Relaxed structures: ZrNbF6

One point defect at a time was put into ZrNbF6: F vacancy; Zr-on-Nb antisite. The perfect cell has 32 atoms. Its lattice was held, and the atoms relaxed.

A neutral F vacancy in ZrNbF6 (Fm-3m), 32-atom cell, relaxed in PBE (VASP):
{"group": "P4mm", "cell": {"a": 8.36, "c": 8.36}, "sites": [["F", "1a", 0, 0, 0.2502], ["F", "1a", 0, 0, 0.7507], ["F", "1b", 0.5, 0.5, 0.8134], ["F", "2c", 0, 0.5, 0.2487], ["F", "2c", 0, 0.5, 0.7465], ["F", "4e", 0, 0.2494, 0.9991], ["F", "4e", 0, 0.2514, 0.5006], ["F", "4f", 0.2455, 0.5, 0.0265], ["F", "4f", 0.2512, 0.5, 0.467], ["Nb", "1a", 0, 0, 0.5005], ["Nb", "1b", 0.5, 0.5, 0.4208], ["Nb", "2c", 0, 0.5, 0.9998], ["Zr", "1a", 0, 0, 0.0004], ["Zr", "1b", 0.5, 0.5, 0.0592], ["Zr", "2c", 0, 0.5, 0.4965]]}

A neutral Zr-on-Nb antisite in ZrNbF6 (Fm-3m), 32-atom cell, relaxed in PBE (VASP):
{"group": "Pm-3m", "cell": {"a": 8.36}, "sites": [["F", "6e", 0, 0, 0.2494], ["F", "6f", 0.2512, 0.5, 0.5], ["F", "12h", 0, 0.2516, 0.5], ["Nb", "3d", 0, 0, 0.5], ["Zr", "1a", 0, 0, 0], ["Zr", "1b", 0.5, 0.5, 0.5], ["Zr", "3c", 0, 0.5, 0.5]]}
